Relaxed structures: TiTaC2

A uniaxial stress strained TiTaC2 along [001]. Positive strain is tensile. Indices refer to the conventional cell of the ordered crystal (P2/m). On the cubic axes of the simpler crystal in which Ti and Ta aren't told apart, [001] is of the type <111>. The atoms and the rest of the lattice relaxed, so that the only stress is the imposed one.

TiTaC2 (P2/m), -1.5% uniaxial strain along [001], relaxed in r2SCAN (VASP):
{"group": "P2/m", "cell": {"a": 5.41, "b": 3.128, "c": 7.516, "beta": 90.06}, "sites": [["C", "1c", 0, 0, 0.5], ["C", "1h", 0.5, 0.5, 0.5], ["C", "2m", 0.3371, 0, 0.1658], ["C", "2n", 0.17, 0.5, 0.8328], ["Ta", "1a", 0, 0, 0], ["Ta", "2n", 0.1704, 0.5, 0.337], ["Ti", "1e", 0.5, 0.5, 0], ["Ti", "2m", 0.3352, 0, 0.6705]]}

TiTaC2 (P2/m), -1.5% uniaxial strain along [001], relaxed in PBEsol (Quantum ESPRESSO):
{"group": "P2/m", "cell": {"a": 5.368, "b": 3.106, "c": 7.462, "beta": 90.01}, "sites": [["C", "1c", 0, 0, 0.5], ["C", "1h", 0.5, 0.5, 0.5], ["C", "2m", 0.3383, 0, 0.1654], ["C", "2n", 0.171, 0.5, 0.8324], ["Ta", "1a", 0, 0, 0], ["Ta", "2n", 0.1701, 0.5, 0.3359], ["Ti", "1e", 0.5, 0.5, 0], ["Ti", "2m", 0.3351, 0, 0.6696]]}

TiTaC2 (P2/m), -0.75% uniaxial strain along [001], relaxed in r2SCAN (VASP):
{"group": "P2/m", "cell": {"a": 5.401, "b": 3.123, "c": 7.573, "beta": 90.06}, "sites": [["C", "1c", 0, 0, 0.5], ["C", "1h", 0.5, 0.5, 0.5], ["C", "2m", 0.337, 0, 0.1658], ["C", "2n", 0.1699, 0.5, 0.8329], ["Ta", "1a", 0, 0, 0], ["Ta", "2n", 0.1703, 0.5, 0.337], ["Ti", "1e", 0.5, 0.5, 0], ["Ti", "2m", 0.3351, 0, 0.6706]]}

TiTaC2 (P2/m), -0.75% uniaxial strain along [001], relaxed in PBEsol (Quantum ESPRESSO):
{"group": "P2/m", "cell": {"a": 5.358, "b": 3.1, "c": 7.518, "beta": 90.01}, "sites": [["C", "1c", 0, 0, 0.5], ["C", "1h", 0.5, 0.5, 0.5], ["C", "2m", 0.3382, 0, 0.1654], ["C", "2n", 0.1709, 0.5, 0.8324], ["Ta", "1a", 0, 0, 0], ["Ta", "2n", 0.17, 0.5, 0.3359], ["Ti", "1e", 0.5, 0.5, 0], ["Ti", "2m", 0.3349, 0, 0.6696]]}

TiTaC2 (P2/m), +0.75% uniaxial strain along [001], relaxed in r2SCAN (VASP):
{"group": "P2/m", "cell": {"a": 5.383, "b": 3.113, "c": 7.688, "beta": 90.06}, "sites": [["C", "1c", 0, 0, 0.5], ["C", "1h", 0.5, 0.5, 0.5], ["C", "2m", 0.3368, 0, 0.1659], ["C", "2n", 0.1697, 0.5, 0.8329], ["Ta", "1a", 0, 0, 0], ["Ta", "2n", 0.1702, 0.5, 0.3371], ["Ti", "1e", 0.5, 0.5, 0], ["Ti", "2m", 0.3347, 0, 0.6707]]}

TiTaC2 (P2/m), +0.75% uniaxial strain along [001], relaxed in PBEsol (Quantum ESPRESSO):
{"group": "P2/m", "cell": {"a": 5.339, "b": 3.089, "c": 7.632, "beta": 90.02}, "sites": [["C", "1c", 0, 0, 0.5], ["C", "1h", 0.5, 0.5, 0.5], ["C", "2m", 0.3379, 0, 0.1655], ["C", "2n", 0.1707, 0.5, 0.8325], ["Ta", "1a", 0, 0, 0], ["Ta", "2n", 0.1698, 0.5, 0.336], ["Ti", "1e", 0.5, 0.5, 0], ["Ti", "2m", 0.3346, 0, 0.6697]]}

TiTaC2 (P2/m), +1.5% uniaxial strain along [001], relaxed in r2SCAN (VASP):
{"group": "P2/m", "cell": {"a": 5.374, "b": 3.108, "c": 7.745, "beta": 90.07}, "sites": [["C", "1c", 0, 0, 0.5], ["C", "1h", 0.5, 0.5, 0.5], ["C", "2m", 0.3367, 0, 0.166], ["C", "2n", 0.1695, 0.5, 0.833], ["Ta", "1a", 0, 0, 0], ["Ta", "2n", 0.1702, 0.5, 0.3372], ["Ti", "1e", 0.5, 0.5, 0], ["Ti", "2m", 0.3345, 0, 0.6708]]}

TiTaC2 (P2/m), +1.5% uniaxial strain along [001], relaxed in PBEsol (Quantum ESPRESSO):
{"group": "P2/m", "cell": {"a": 5.33, "b": 3.084, "c": 7.689, "beta": 90.02}, "sites": [["C", "1c", 0, 0, 0.5], ["C", "1h", 0.5, 0.5, 0.5], ["C", "2m", 0.3378, 0, 0.1656], ["C", "2n", 0.1706, 0.5, 0.8325], ["Ta", "1a", 0, 0, 0], ["Ta", "2n", 0.1698, 0.5, 0.336], ["Ti", "1e", 0.5, 0.5, 0], ["Ti", "2m", 0.3344, 0, 0.6697]]}

TiTaC2 (P2/m), +1.5% uniaxial strain along [001], other dimensions held, relaxed in r2SCAN (VASP):
{"group": "P2/m", "cell": {"a": 5.392, "b": 3.118, "c": 7.745, "beta": 90.07}, "sites": [["C", "1c", 0, 0, 0.5], ["C", "1h", 0.5, 0.5, 0.5], ["C", "2m", 0.3365, 0, 0.1661], ["C", "2n", 0.1693, 0.5, 0.8331], ["Ta", "1a", 0, 0, 0], ["Ta", "2n", 0.1703, 0.5, 0.3373], ["Ti", "1e", 0.5, 0.5, 0], ["Ti", "2m", 0.3346, 0, 0.671]]}

TiTaC2 (P2/m), +1.5% uniaxial strain along [001], other dimensions held, relaxed in PBEsol (Quantum ESPRESSO):
{"group": "P2/m", "cell": {"a": 5.348, "b": 3.094, "c": 7.689, "beta": 90.02}, "sites": [["C", "1c", 0, 0, 0.5], ["C", "1h", 0.5, 0.5, 0.5], ["C", "2m", 0.3376, 0, 0.1657], ["C", "2n", 0.1703, 0.5, 0.8326], ["Ta", "1a", 0, 0, 0], ["Ta", "2n", 0.1699, 0.5, 0.3361], ["Ti", "1e", 0.5, 0.5, 0], ["Ti", "2m", 0.3345, 0, 0.6699]]}
